Crystal record: Ru5PdGa6 (Immm)

The starting structure is a calculated one from the Alexandria database (agm006132353).

Method
r2SCAN: meta-GGA DFT (our DFT code), gave the structure
HSE06: hybrid DFT (our DFT code), at the r2SCAN geometry
PBEsol: plane-wave DFT (our DFT code), relaxed for itself
PET-OMat-S: machine-learned potential, relaxed for itself

Computing times, on virtual CPUs of a shared AMD EPYC server
Method | k-points | One run
r2SCAN (our DFT code) | 7×7×7 | 96 s on 1 CPU
r2SCAN (VASP) | 7×7×7 | not given
PBEsol (our DFT code) | 7×7×7 | 60 s on 1 CPU
r2SCAN+rVV10+SOC (our DFT code) | 7×7×7 | 73 s on 4 CPUs
HSE06 (our DFT code) | 7×7×7 | 74 s on 12 CPUs
HSE12s (our DFT code) | 7×7×7 | 77 s on 12 CPUs
PET-OMat-S | n/a | under 1 s on 1 CPU
One run is the wall time to compute the 12-atom cell from scratch, at fixed geometry with those k-points, plus any analysis of its bands, orbitals and charges, which differs between methods.

HSE06 tends to make a metal's bands too wide and its moments too large, so a GGA is often nearer to measurement. The density of states is a broadened average over interpolated bands, and can be 20% or more from the value at the Fermi level itself.

Properties
Formation energy (eV/atom): r2SCAN gives −0.413, PBEsol gives −0.395, PET-OMat-S gives −0.344
Volume per atom (Å³): r2SCAN gives 13.58, PBEsol gives 13.46, PET-OMat-S gives 14.03
Bulk modulus (GPa): PBEsol gives 218, PET-OMat-S gives 184
Density of states within 0.4 eV of E_F (states/eV per atom): r2SCAN gives 0.60, HSE06 gives 0.33, PBEsol gives 0.67
Shear modulus (GPa): PBEsol gives 97, PET-OMat-S gives 79
Debye temperature from elasticity (K): PBEsol gives 424, PET-OMat-S gives 384
Highest phonon at Γ (cm⁻¹): PBEsol gives 248, PET-OMat-S gives 232

It has no band gap in r2SCAN, and the states at the Fermi level are mainly Ru d. It has none in HSE06 or HSE12s either.

Stability
At 0 K, PBEsol finds no imaginary vibration at the zone centre.

Structure
Orthorhombic, Immm (No. 71), with a = 4.246 Å, b = 6.024 Å, c = 12.746 Å
Ga 4h (1/2, 0.237, 0), 8l (0, 0.244, 0.1705)
Ru 2a (0, 0, 0), 4i (0, 0, 0.3418), 4j (1/2, 0, 0.1693)
Pd 2d (0, 1/2, 0)